Crystal record: NaCdNiF6 (P-31c)

The starting structure is that of LiCdVF6 (P-31c), with V replaced by Ni, and Li replaced by Na.

VASP relaxed the atoms and the lattice in PBE+U, with PBE PAW potentials (F, Na_pv, Ni_pv, Cd), a 520 eV cutoff, Gaussian smearing of 0.05 eV, U = 6.2 eV on Ni d and 5×5×3 k-points along the computed cell's own vectors. r2SCAN was run once at that geometry, with no U, from the same starting spins. The spins are collinear and spin–orbit coupling is left out, so no moment has an orbital part. An atom's moment is the part within a sphere round it, so the atoms' moments needn't add up to the cell's. In a test, such moments on V to Ni lay typically 0.2 to 0.4 μB from measured ordered moments. In a test, a search of spin orders like the one below ended with antiparallel spins for three in four known antiferromagnets, and with parallel ones for seven in eight ferromagnets.

Computing times, on virtual CPUs of a shared server
Method | k-points | Work | Runs | Total CPU time
PBE+U (VASP) | 5×5×3 | 1 cell of 18 atoms, relaxed | 10 | 2 h
r2SCAN (VASP) | 5×5×3 | 1 cell of 18 atoms, fixed geometry | 1 | 44 min
A total includes any relaxation, mostly from another method's geometry, and further runs for band edges, spin states, other properties or references, whose cells and meshes can differ.

The PBE+U formation energy is against the pure elements, each relaxed by the same method but with no U on Ni. It includes the fitted corrections of Wang et al. (2021) that the Materials Project uses: −0.462 eV for each F and −2.541 eV for each Ni. In a test on known compounds, such values lay typically 0.05 eV per atom from measured enthalpies, and over 0.18 in one case of ten. It doesn't show whether the crystal is stable against other compounds.

The crystal is trigonal (P-31c). Its 18-atom cell in POSCAR format:
NaCdNiF6
1.0
5.4845 0 0
-2.7422 4.7497 0
0 0 9.2842
F Na Ni Cd
12 2 2 2
Direct
0.6761 0.0483 0.6336
0.3239 0.9517 0.3664
0.9517 0.6278 0.6336
0.6761 0.6278 0.8664
0.0483 0.3722 0.3664
0.3239 0.3722 0.1336
0.3722 0.3239 0.6336
0.9517 0.3239 0.8664
0.6278 0.6761 0.3664
0.0483 0.6761 0.1336
0.3722 0.0483 0.8664
0.6278 0.9517 0.1336
0.3333 0.6667 0.75
0.6667 0.3333 0.25
0.6667 0.3333 0.75
0.3333 0.6667 0.25
0 0 0.5
0 0 0

Spin moments in μB, in the same order of atoms:
PBE+U: 0.10 −0.10 0.10 0.10 −0.10 −0.10 0.10 0.10 −0.10 −0.10 0.10 −0.10 0.00 0.00 2.33 −2.33 0.00 0.00
r2SCAN: 0.11 −0.11 0.11 0.11 −0.11 −0.11 0.11 0.11 −0.11 −0.11 0.11 −0.11 0.00 0.00 2.20 −2.20 0.00 0.00

Property | Method and value
Net spin moment of the 18-atom cell | PBE+U gives 0.00 μB, r2SCAN gives 0.00 μB
Formation energy | PBE+U gives −2.368 eV/atom
Volume | PBE+U gives 13.44 Å³ per atom

In PBE+U the state given has antiparallel spins that cancel, and a gap at the computed k-points. Its spins started with sizes of 3 μB on Ni. The crystal was first relaxed from a start with parallel spins, and one other pattern of signs was then tried at that geometry. That lay 3 meV per atom of Ni below the first state, so it was relaxed in its turn and is the one given. The first had parallel spins, with a net moment of 6.00 μB for this cell. So small a difference leaves the true order open. The relaxation kept the symmetry of the atoms and their starting spins. Any distortions of under 0.02 Å were then averaged out.